Relaxed structures: Li3MoO3F3

One point defect at a time was put into Li3MoO3F3: Li vacancy (site 2 of 3); O vacancy; Mo vacancy. The perfect cell has 40 atoms. Its lattice was held, and the atoms relaxed.

Li3MoO3F3 (R3), relaxed in r2SCAN:
{"group": "R3", "cell": {"a": 5.041, "c": 13.867}, "sites": [["F", "9b", 0.041, 0.6702, 0.2795], ["Li", "3a", 0, 0, 0.0013], ["Li", "3a", 0, 0, 0.2133], ["Li", "3a", 0, 0, 0.5075], ["Mo", "3a", 0, 0, 0.7232], ["O", "9b", 0.0069, 0.3623, 0.4412]]}

Li3MoO3F3 (R3), relaxed in r2SCAN+D3(BJ):
{"group": "R3", "cell": {"a": 5.01, "c": 13.777}, "sites": [["F", "9b", 0.0398, 0.6701, 0.2792], ["Li", "3a", 0, 0, 0.0017], ["Li", "3a", 0, 0, 0.2127], ["Li", "3a", 0, 0, 0.5077], ["Mo", "3a", 0, 0, 0.7233], ["O", "9b", 0.0051, 0.3604, 0.4415]]}

A neutral Li vacancy (site 2 of 3) in Li3MoO3F3 (R3), 40-atom cell, spin-polarized, relaxed in r2SCAN:
{"group": "R3", "cell": {"a": 10.081, "c": 13.867}, "sites": [["F", "9b", 0.0197, 0.6862, 0.7228], ["F", "9b", 0.02, 0.1979, 0.718], ["F", "9b", 0.1482, 0.0032, 0.3866], ["F", "9b", 0.1663, 0.4829, 0.7194], ["Li", "3a", 0, 0, 0.4918], ["Li", "3a", 0, 0, 0.9929], ["Li", "9b", 0.0016, 0.5044, 0.0039], ["Li", "9b", 0.0048, 0.5012, 0.7844], ["Li", "9b", 0.0084, 0.507, 0.4894], ["Mo", "3a", 0, 0, 0.2761], ["Mo", "9b", 0.0039, 0.4996, 0.2784], ["O", "9b", 0.0023, 0.8228, 0.5603], ["O", "9b", 0.0071, 0.326, 0.5528], ["O", "9b", 0.012, 0.848, 0.2253], ["O", "9b", 0.1718, 0.6775, 0.566]]}

A neutral Li vacancy (site 2 of 3) in Li3MoO3F3 (R3), 40-atom cell, spin-polarized, relaxed in PBEsol:
{"group": "R3", "cell": {"a": 10.102, "c": 13.863}, "sites": [["F", "9b", 0.0206, 0.6871, 0.7227], ["F", "9b", 0.0206, 0.1981, 0.7179], ["F", "9b", 0.1474, 0.0031, 0.3864], ["F", "9b", 0.166, 0.4823, 0.7191], ["Li", "3a", 0, 0, 0.493], ["Li", "3a", 0, 0, 0.992], ["Li", "9b", 0.0007, 0.504, 0.0033], ["Li", "9b", 0.0046, 0.5012, 0.7845], ["Li", "9b", 0.0097, 0.5071, 0.4899], ["Mo", "3a", 0, 0, 0.277], ["Mo", "9b", 0.0035, 0.4992, 0.2789], ["O", "9b", 0.0023, 0.8221, 0.5602], ["O", "9b", 0.0065, 0.325, 0.5528], ["O", "9b", 0.0128, 0.8487, 0.2252], ["O", "9b", 0.1722, 0.6783, 0.5659]]}

A neutral Li vacancy (site 2 of 3) in Li3MoO3F3 (R3), 40-atom cell, spin-polarized, relaxed in r2SCAN+D3(BJ):
{"group": "R3", "cell": {"a": 10.02, "c": 13.777}, "sites": [["F", "9b", 0.0189, 0.6853, 0.7229], ["F", "9b", 0.0198, 0.1965, 0.7185], ["F", "9b", 0.1487, 0.0031, 0.3869], ["F", "9b", 0.1663, 0.4832, 0.7199], ["Li", "3a", 0, 0, 0.4916], ["Li", "3a", 0, 0, 0.9928], ["Li", "9b", 0.0013, 0.5038, 0.0031], ["Li", "9b", 0.0042, 0.5012, 0.7852], ["Li", "9b", 0.008, 0.5067, 0.4894], ["Mo", "3a", 0, 0, 0.2759], ["Mo", "9b", 0.004, 0.4999, 0.2784], ["O", "9b", 0.0013, 0.8225, 0.5598], ["O", "9b", 0.0058, 0.3255, 0.5529], ["O", "9b", 0.0116, 0.8468, 0.2249], ["O", "9b", 0.1713, 0.1611, 0.8989]]}

A neutral O vacancy in Li3MoO3F3 (R3), 40-atom cell, relaxed in r2SCAN:
39
Lattice="0 -5.8204 -4.6224 -5.0406 2.9102 -4.6224 5.0406 2.9102 -4.6224" pbc="T T T"
O -0.845 1.327 -10.758
O -0.689 -1.437 -10.733
O 1.619 0.078 -10.683
Mo 0.013 -0.003 -10.02
Li 4.94 -2.853 -9.265
Li -0.085 -2.894 -9.156
Li -2.507 1.456 -9.238
F 3.202 -3.069 -8.514
F -1.823 -3.049 -8.497
F -4.283 -1.299 -8.497
F 0.77 -1.288 -8.478
F -1.445 -0.002 -8.485
F 3.578 -0.019 -8.502
F 0.71 1.311 -8.469
F -1.733 3.097 -8.521
F 1.023 4.454 -8.328
Li -2.523 -1.463 -7.573
Li 2.549 -1.445 -7.573
Li 0.032 2.997 -7.622
Li 0.043 -0.134 -7.093
O -3.106 -0.045 -6.195
O 1.565 2.738 -6.15
O -3.326 2.847 -6.234
O -0.69 -4.357 -6.105
O 1.621 -2.827 -6.11
O -0.839 -1.607 -6.135
O 1.795 -0.001 -6.122
O 4.079 1.567 -6.132
Mo 0.03 -2.926 -5.402
Mo 2.485 1.444 -5.425
Mo -2.808 1.455 -5.335
Li -2.476 -1.43 -4.681
F 0.739 -1.633 -3.882
F -1.796 0.179 -3.867
F 0.997 1.433 -3.914
Li -0.02 0.006 -2.998
Li 0.046 -2.911 -2.421
Li -2.462 1.459 -2.412
Li 2.553 1.468 -2.421

A neutral O vacancy in Li3MoO3F3 (R3), 40-atom cell, relaxed in PBEsol:
39
Lattice="0 -5.8324 -4.6211 -5.051 2.9162 -4.6211 5.051 2.9162 -4.6211" pbc="T T T"
O -0.846 1.332 -10.755
O -0.683 -1.433 -10.738
O 1.623 0.09 -10.677
Mo 0.013 0.002 -10.009
Li 4.936 -2.858 -9.267
Li -0.085 -2.905 -9.17
Li -2.51 1.462 -9.24
F -1.834 -3.069 -8.506
F 3.198 -3.076 -8.516
F -4.29 -1.297 -8.498
F 0.766 -1.284 -8.48
F -1.446 -0.005 -8.49
F 3.595 -0.025 -8.507
F 0.704 1.312 -8.467
F -1.734 3.115 -8.527
F 1.035 4.467 -8.311
Li -2.527 -1.472 -7.569
Li 2.551 -1.444 -7.563
Li 0.028 3 -7.603
Li 0.036 -0.13 -7.078
O -3.085 -0.032 -6.205
O -3.306 2.832 -6.245
O -0.675 -4.372 -6.108
O 1.626 -2.828 -6.11
O -0.844 -1.621 -6.139
O 1.807 -0.004 -6.126
O 4.082 1.586 -6.142
O 1.557 2.737 -6.145
Mo 0.034 -2.934 -5.395
Mo 2.49 1.445 -5.418
Mo -2.821 1.453 -5.311
Li -2.481 -1.442 -4.687
F 0.734 -1.64 -3.887
F -1.817 0.186 -3.869
F 1 1.427 -3.916
Li -0.03 0.005 -3
Li 0.044 -2.904 -2.406
Li -2.468 1.456 -2.377
Li 2.561 1.475 -2.416

A neutral O vacancy in Li3MoO3F3 (R3), 40-atom cell, relaxed in r2SCAN+D3(BJ):
39
Lattice="0 -5.7848 -4.5925 -5.0098 2.8924 -4.5925 5.0098 2.8924 -4.5925" pbc="T T T"
O -0.69 -1.438 -10.666
O -0.844 1.325 -10.69
O 1.618 0.074 -10.617
Mo 0.014 -0.005 -9.955
Li 4.917 -2.84 -9.212
Li -2.492 1.446 -9.188
Li -0.083 -2.879 -9.11
F 3.188 -3.046 -8.454
F -1.72 3.071 -8.461
F -1.806 -3.027 -8.441
F -4.254 -1.297 -8.438
F 0.766 -1.285 -8.419
F -1.444 0 -8.424
F 3.55 -0.019 -8.442
F 0.708 1.308 -8.407
F 1.011 4.428 -8.276
Li 0.028 2.978 -7.565
Li -2.505 -1.457 -7.519
Li 2.532 -1.436 -7.516
Li 0.034 -0.119 -7.042
O -3.094 -0.052 -6.159
O -3.316 2.838 -6.197
O -0.69 -4.337 -6.07
O 1.62 -2.809 -6.074
O -0.839 -1.589 -6.097
O 1.779 -0.007 -6.086
O 4.067 1.555 -6.094
O 1.553 2.73 -6.115
Mo 0.029 -2.908 -5.368
Mo 2.472 1.436 -5.39
Mo -2.786 1.447 -5.306
Li -2.463 -1.423 -4.652
F 0.738 -1.617 -3.853
F 0.987 1.426 -3.885
F -1.779 0.173 -3.841
Li -0.018 0.005 -2.97
Li 0.048 -2.894 -2.405
Li -2.446 1.448 -2.4
Li 2.538 1.462 -2.409

A neutral Mo vacancy in Li3MoO3F3 (R3), 40-atom cell, relaxed in r2SCAN:
{"group": "R3", "cell": {"a": 10.081, "c": 13.867}, "sites": [["F", "9b", 0.0115, 0.1729, 0.393], ["F", "9b", 0.024, 0.6833, 0.7249], ["F", "9b", 0.025, 0.1804, 0.72], ["F", "9b", 0.1651, 0.4771, 0.7237], ["Li", "3a", 0, 0, 0.0021], ["Li", "3a", 0, 0, 0.4396], ["Li", "3a", 0, 0, 0.7894], ["Li", "9b", 0.0188, 0.4973, 0.4869], ["Li", "9b", 0.1663, 0.3383, 0.3434], ["Li", "9b", 0.167, 0.3502, 0.1107], ["Mo", "9b", 0.1632, 0.8279, 0.6109], ["O", "9b", 0.0037, 0.9205, 0.2252], ["O", "9b", 0.0072, 0.3228, 0.5603], ["O", "9b", 0.1414, 0.6718, 0.2274], ["O", "9b", 0.1652, 0.1558, 0.894]]}

A neutral Mo vacancy in Li3MoO3F3 (R3), 40-atom cell, relaxed in PBEsol:
{"group": "R3", "cell": {"a": 10.102, "c": 13.863}, "sites": [["F", "9b", 0.0119, 0.1737, 0.3924], ["F", "9b", 0.0244, 0.6834, 0.7251], ["F", "9b", 0.0263, 0.1803, 0.7194], ["F", "9b", 0.1649, 0.4759, 0.7238], ["Li", "3a", 0, 0, 0.0016], ["Li", "3a", 0, 0, 0.4364], ["Li", "3a", 0, 0, 0.7901], ["Li", "9b", 0.0203, 0.4971, 0.4875], ["Li", "9b", 0.1668, 0.3398, 0.3434], ["Li", "9b", 0.1668, 0.3509, 0.1113], ["Mo", "9b", 0.1625, 0.8265, 0.6116], ["O", "9b", 0.0046, 0.921, 0.225], ["O", "9b", 0.0087, 0.3222, 0.5601], ["O", "9b", 0.1395, 0.6727, 0.2273], ["O", "9b", 0.1641, 0.1551, 0.8943]]}

A neutral Mo vacancy in Li3MoO3F3 (R3), 40-atom cell, relaxed in r2SCAN+D3(BJ):
{"group": "R3", "cell": {"a": 10.02, "c": 13.777}, "sites": [["F", "9b", 0.0112, 0.1724, 0.3932], ["F", "9b", 0.0238, 0.6831, 0.7248], ["F", "9b", 0.024, 0.1801, 0.7203], ["F", "9b", 0.1651, 0.478, 0.7238], ["Li", "3a", 0, 0, 0.0016], ["Li", "3a", 0, 0, 0.4426], ["Li", "3a", 0, 0, 0.79], ["Li", "9b", 0.0172, 0.4976, 0.487], ["Li", "9b", 0.1662, 0.3371, 0.3426], ["Li", "9b", 0.1669, 0.3497, 0.1112], ["Mo", "9b", 0.164, 0.8294, 0.6105], ["O", "9b", 0.0034, 0.9199, 0.2254], ["O", "9b", 0.0047, 0.3225, 0.5602], ["O", "9b", 0.1434, 0.6717, 0.2268], ["O", "9b", 0.1653, 0.1558, 0.8935]]}
